Relaxed structures: La2Mo4O15

Biaxial strain was applied to La2Mo4O15 in the (001) plane. Positive strain is tensile. The atoms and the rest of the lattice relaxed, so that the only stress is the imposed one.

La2Mo4O15 (P21/c), relaxed in r2SCAN:
{"group": "P2_1/c", "cell": {"a": 9.075, "b": 12.808, "c": 13.981, "beta": 130.31}, "sites": [["La", "4e", 0.1045, 0.627, 0.757], ["La", "4e", 0.3147, 0.1424, 0.7272], ["Mo", "4e", 0.2296, 0.6651, 0.0911], ["Mo", "4e", 0.3126, 0.1551, 0.4389], ["Mo", "4e", 0.3152, 0.0607, 0.1203], ["Mo", "4e", 0.3246, 0.5907, 0.3989], ["O", "4e", 0.0509, 0.6355, 0.9268], ["O", "4e", 0.1106, 0.058, 0.9616], ["O", "4e", 0.1272, 0.7264, 0.1476], ["O", "4e", 0.1681, 0.6898, 0.3603], ["O", "4e", 0.1792, 0.0103, 0.7908], ["O", "4e", 0.2107, 0.0474, 0.3383], ["O", "4e", 0.2215, 0.2266, 0.8457], ["O", "4e", 0.2489, 0.1494, 0.5336], ["O", "4e", 0.2695, 0.1648, 0.1768], ["O", "4e", 0.31, 0.5525, 0.6889], ["O", "4e", 0.3561, 0.5495, 0.1824], ["O", "4e", 0.4012, 0.7481, 0.6201], ["O", "4e", 0.4348, 0.643, 0.9602], ["O", "4e", 0.4425, 0.5499, 0.5587], ["O", "4e", 0.497, 0.1459, 0.1071]]}

La2Mo4O15 (P21/c), relaxed in PBEsol:
{"group": "P2_1/c", "cell": {"a": 9.042, "b": 12.733, "c": 13.902, "beta": 130.4}, "sites": [["La", "4e", 0.1037, 0.6271, 0.7567], ["La", "4e", 0.3128, 0.1425, 0.7273], ["Mo", "4e", 0.2313, 0.6651, 0.092], ["Mo", "4e", 0.3128, 0.1553, 0.4392], ["Mo", "4e", 0.3171, 0.0603, 0.1217], ["Mo", "4e", 0.3254, 0.5901, 0.3992], ["O", "4e", 0.0513, 0.6352, 0.9268], ["O", "4e", 0.1119, 0.0591, 0.9611], ["O", "4e", 0.1273, 0.7265, 0.1481], ["O", "4e", 0.1684, 0.6903, 0.3604], ["O", "4e", 0.1773, 0.011, 0.7892], ["O", "4e", 0.2107, 0.0466, 0.3384], ["O", "4e", 0.2196, 0.226, 0.8445], ["O", "4e", 0.2487, 0.1489, 0.5344], ["O", "4e", 0.2719, 0.1658, 0.1785], ["O", "4e", 0.3058, 0.5533, 0.6886], ["O", "4e", 0.361, 0.5491, 0.1851], ["O", "4e", 0.4019, 0.7467, 0.6202], ["O", "4e", 0.4334, 0.6431, 0.9596], ["O", "4e", 0.4447, 0.5489, 0.5607], ["O", "4e", 0.4968, 0.1472, 0.1065]]}

La2Mo4O15 (P21/c), -0.5% biaxial strain in the (001) plane, relaxed in r2SCAN:
{"group": "P2_1/c", "cell": {"a": 9.028, "b": 12.743, "c": 13.988, "beta": 130.05}, "sites": [["La", "4e", 0.105, 0.6269, 0.7568], ["La", "4e", 0.3152, 0.1424, 0.7272], ["Mo", "4e", 0.2293, 0.6643, 0.0907], ["Mo", "4e", 0.3129, 0.1553, 0.4394], ["Mo", "4e", 0.3138, 0.0604, 0.1197], ["Mo", "4e", 0.3248, 0.5909, 0.3993], ["O", "4e", 0.051, 0.6344, 0.9272], ["O", "4e", 0.1097, 0.0575, 0.9619], ["O", "4e", 0.1266, 0.7259, 0.1476], ["O", "4e", 0.1673, 0.6902, 0.3609], ["O", "4e", 0.179, 0.0101, 0.7911], ["O", "4e", 0.2115, 0.0476, 0.3387], ["O", "4e", 0.2219, 0.2258, 0.8464], ["O", "4e", 0.2475, 0.1492, 0.5334], ["O", "4e", 0.2673, 0.1646, 0.1763], ["O", "4e", 0.3096, 0.5536, 0.6886], ["O", "4e", 0.3565, 0.5487, 0.1825], ["O", "4e", 0.4018, 0.7486, 0.6197], ["O", "4e", 0.4343, 0.643, 0.9598], ["O", "4e", 0.4425, 0.5497, 0.5585], ["O", "4e", 0.4968, 0.1466, 0.1076]]}

La2Mo4O15 (P21/c), -0.5% biaxial strain in the (001) plane, relaxed in PBEsol:
{"group": "P2_1/c", "cell": {"a": 8.998, "b": 12.67, "c": 13.909, "beta": 130.16}, "sites": [["La", "4e", 0.1041, 0.627, 0.7564], ["La", "4e", 0.3132, 0.1424, 0.7272], ["Mo", "4e", 0.231, 0.6643, 0.0918], ["Mo", "4e", 0.3131, 0.1556, 0.4396], ["Mo", "4e", 0.3161, 0.06, 0.1213], ["Mo", "4e", 0.3255, 0.5903, 0.3996], ["O", "4e", 0.0515, 0.634, 0.9273], ["O", "4e", 0.1112, 0.0587, 0.9615], ["O", "4e", 0.1266, 0.7258, 0.1482], ["O", "4e", 0.1676, 0.6907, 0.3611], ["O", "4e", 0.1771, 0.0107, 0.7895], ["O", "4e", 0.2112, 0.0469, 0.3384], ["O", "4e", 0.2201, 0.2251, 0.8452], ["O", "4e", 0.2476, 0.1486, 0.5342], ["O", "4e", 0.2702, 0.1657, 0.1782], ["O", "4e", 0.3054, 0.5545, 0.6883], ["O", "4e", 0.362, 0.5484, 0.1856], ["O", "4e", 0.4022, 0.7471, 0.6198], ["O", "4e", 0.4328, 0.6429, 0.9594], ["O", "4e", 0.4448, 0.5487, 0.5607], ["O", "4e", 0.4967, 0.1481, 0.1068]]}

La2Mo4O15 (P21/c), +0.5% biaxial strain in the (001) plane, relaxed in r2SCAN:
{"group": "P2_1/c", "cell": {"a": 9.119, "b": 12.871, "c": 13.978, "beta": 130.55}, "sites": [["La", "4e", 0.1042, 0.6271, 0.7572], ["La", "4e", 0.3142, 0.1426, 0.7273], ["Mo", "4e", 0.2299, 0.6659, 0.0912], ["Mo", "4e", 0.3122, 0.1547, 0.4386], ["Mo", "4e", 0.3162, 0.061, 0.1207], ["Mo", "4e", 0.3246, 0.5905, 0.3985], ["O", "4e", 0.0507, 0.6367, 0.9261], ["O", "4e", 0.1112, 0.0582, 0.9613], ["O", "4e", 0.128, 0.7273, 0.1474], ["O", "4e", 0.169, 0.6895, 0.3595], ["O", "4e", 0.1794, 0.0105, 0.7905], ["O", "4e", 0.2105, 0.047, 0.3385], ["O", "4e", 0.221, 0.2275, 0.8451], ["O", "4e", 0.2495, 0.1496, 0.5337], ["O", "4e", 0.271, 0.1647, 0.1771], ["O", "4e", 0.3109, 0.5515, 0.6893], ["O", "4e", 0.3551, 0.5503, 0.1819], ["O", "4e", 0.4012, 0.7479, 0.6203], ["O", "4e", 0.4355, 0.6433, 0.9601], ["O", "4e", 0.4425, 0.5501, 0.5588], ["O", "4e", 0.4968, 0.145, 0.1068]]}

La2Mo4O15 (P21/c), +0.5% biaxial strain in the (001) plane, relaxed in PBEsol:
{"group": "P2_1/c", "cell": {"a": 9.088, "b": 12.797, "c": 13.896, "beta": 130.64}, "sites": [["La", "4e", 0.1035, 0.6272, 0.7568], ["La", "4e", 0.312, 0.1428, 0.7274], ["Mo", "4e", 0.2319, 0.6658, 0.0923], ["Mo", "4e", 0.3122, 0.1549, 0.4388], ["Mo", "4e", 0.3183, 0.0605, 0.1223], ["Mo", "4e", 0.3254, 0.5899, 0.3989], ["O", "4e", 0.0514, 0.6363, 0.9263], ["O", "4e", 0.1128, 0.0594, 0.9609], ["O", "4e", 0.1283, 0.7273, 0.148], ["O", "4e", 0.1693, 0.6899, 0.3598], ["O", "4e", 0.1776, 0.0112, 0.789], ["O", "4e", 0.2102, 0.0463, 0.3383], ["O", "4e", 0.2189, 0.2269, 0.8438], ["O", "4e", 0.2493, 0.149, 0.5346], ["O", "4e", 0.2736, 0.1658, 0.1789], ["O", "4e", 0.3062, 0.5523, 0.6889], ["O", "4e", 0.3606, 0.5498, 0.1849], ["O", "4e", 0.4019, 0.7465, 0.6205], ["O", "4e", 0.4343, 0.6433, 0.9596], ["O", "4e", 0.4447, 0.5491, 0.561], ["O", "4e", 0.4968, 0.1463, 0.106]]}

La2Mo4O15 (P21/c), +1% biaxial strain in the (001) plane, relaxed in r2SCAN:
{"group": "P2_1/c", "cell": {"a": 9.164, "b": 12.935, "c": 13.975, "beta": 130.8}, "sites": [["La", "4e", 0.1038, 0.6272, 0.7574], ["La", "4e", 0.3138, 0.1428, 0.7274], ["Mo", "4e", 0.2302, 0.6668, 0.0914], ["Mo", "4e", 0.312, 0.1544, 0.4382], ["Mo", "4e", 0.3174, 0.0613, 0.1212], ["Mo", "4e", 0.3246, 0.5903, 0.3981], ["O", "4e", 0.0505, 0.6379, 0.9256], ["O", "4e", 0.112, 0.0586, 0.9609], ["O", "4e", 0.1286, 0.7281, 0.1473], ["O", "4e", 0.1697, 0.6891, 0.3588], ["O", "4e", 0.1796, 0.0107, 0.7902], ["O", "4e", 0.21, 0.0468, 0.3384], ["O", "4e", 0.2206, 0.2283, 0.8444], ["O", "4e", 0.2506, 0.1497, 0.534], ["O", "4e", 0.2727, 0.1648, 0.1775], ["O", "4e", 0.3118, 0.5504, 0.6896], ["O", "4e", 0.3545, 0.5512, 0.1816], ["O", "4e", 0.4009, 0.7474, 0.6206], ["O", "4e", 0.436, 0.6434, 0.9603], ["O", "4e", 0.4425, 0.5503, 0.5589], ["O", "4e", 0.4968, 0.1442, 0.1063]]}

La2Mo4O15 (P21/c), +1% biaxial strain in the (001) plane, relaxed in PBEsol:
{"group": "P2_1/c", "cell": {"a": 9.133, "b": 12.861, "c": 13.892, "beta": 130.88}, "sites": [["La", "4e", 0.1032, 0.6274, 0.757], ["La", "4e", 0.3114, 0.143, 0.7275], ["Mo", "4e", 0.2323, 0.6667, 0.0925], ["Mo", "4e", 0.3118, 0.1546, 0.4385], ["Mo", "4e", 0.3194, 0.0608, 0.1228], ["Mo", "4e", 0.3254, 0.5896, 0.3985], ["O", "4e", 0.0513, 0.6374, 0.9257], ["O", "4e", 0.1136, 0.0598, 0.9605], ["O", "4e", 0.1291, 0.728, 0.1479], ["O", "4e", 0.1701, 0.6895, 0.359], ["O", "4e", 0.1779, 0.0115, 0.7887], ["O", "4e", 0.2097, 0.046, 0.3384], ["O", "4e", 0.2184, 0.2278, 0.8431], ["O", "4e", 0.2503, 0.1492, 0.5349], ["O", "4e", 0.2751, 0.1658, 0.1792], ["O", "4e", 0.3067, 0.5512, 0.6891], ["O", "4e", 0.36, 0.5506, 0.1845], ["O", "4e", 0.4018, 0.7461, 0.6207], ["O", "4e", 0.4349, 0.6435, 0.9597], ["O", "4e", 0.4446, 0.5493, 0.5611], ["O", "4e", 0.4968, 0.1455, 0.1056]]}

La2Mo4O15 (P21/c), +1% biaxial strain in the (001) plane, other dimensions held, relaxed in r2SCAN:
{"group": "P2_1/c", "cell": {"a": 9.164, "b": 12.935, "c": 14.039, "beta": 130.59}, "sites": [["La", "4e", 0.1042, 0.6273, 0.7575], ["La", "4e", 0.3144, 0.1431, 0.7278], ["Mo", "4e", 0.229, 0.6668, 0.0908], ["Mo", "4e", 0.3126, 0.1544, 0.4394], ["Mo", "4e", 0.3165, 0.0619, 0.12], ["Mo", "4e", 0.3245, 0.5897, 0.3983], ["O", "4e", 0.0501, 0.6385, 0.9258], ["O", "4e", 0.1118, 0.0591, 0.9612], ["O", "4e", 0.1285, 0.7288, 0.147], ["O", "4e", 0.1699, 0.6888, 0.3585], ["O", "4e", 0.1804, 0.0116, 0.7916], ["O", "4e", 0.2121, 0.0462, 0.3409], ["O", "4e", 0.2212, 0.2289, 0.8452], ["O", "4e", 0.251, 0.1504, 0.5347], ["O", "4e", 0.2725, 0.165, 0.1768], ["O", "4e", 0.3127, 0.55, 0.689], ["O", "4e", 0.3511, 0.5512, 0.1804], ["O", "4e", 0.4015, 0.7483, 0.6207], ["O", "4e", 0.4359, 0.6441, 0.9592], ["O", "4e", 0.4418, 0.5508, 0.5581], ["O", "4e", 0.4973, 0.1434, 0.1068]]}

La2Mo4O15 (P21/c), +1% biaxial strain in the (001) plane, other dimensions held, relaxed in PBEsol:
{"group": "P2_1/c", "cell": {"a": 9.133, "b": 12.861, "c": 13.961, "beta": 130.69}, "sites": [["La", "4e", 0.1038, 0.6273, 0.757], ["La", "4e", 0.3114, 0.1433, 0.7278], ["Mo", "4e", 0.2317, 0.6666, 0.0922], ["Mo", "4e", 0.3123, 0.1546, 0.4399], ["Mo", "4e", 0.3185, 0.0612, 0.1217], ["Mo", "4e", 0.3254, 0.5892, 0.3988], ["O", "4e", 0.0516, 0.6377, 0.9264], ["O", "4e", 0.1136, 0.0604, 0.9608], ["O", "4e", 0.1294, 0.7287, 0.1478], ["O", "4e", 0.1704, 0.6893, 0.3588], ["O", "4e", 0.1787, 0.0122, 0.7902], ["O", "4e", 0.2119, 0.0454, 0.3411], ["O", "4e", 0.2187, 0.2284, 0.8438], ["O", "4e", 0.2505, 0.1498, 0.5357], ["O", "4e", 0.2748, 0.1661, 0.1783], ["O", "4e", 0.3066, 0.5507, 0.6883], ["O", "4e", 0.3579, 0.5507, 0.184], ["O", "4e", 0.4028, 0.747, 0.621], ["O", "4e", 0.435, 0.6443, 0.9585], ["O", "4e", 0.444, 0.5499, 0.5604], ["O", "4e", 0.4971, 0.1447, 0.1058]]}
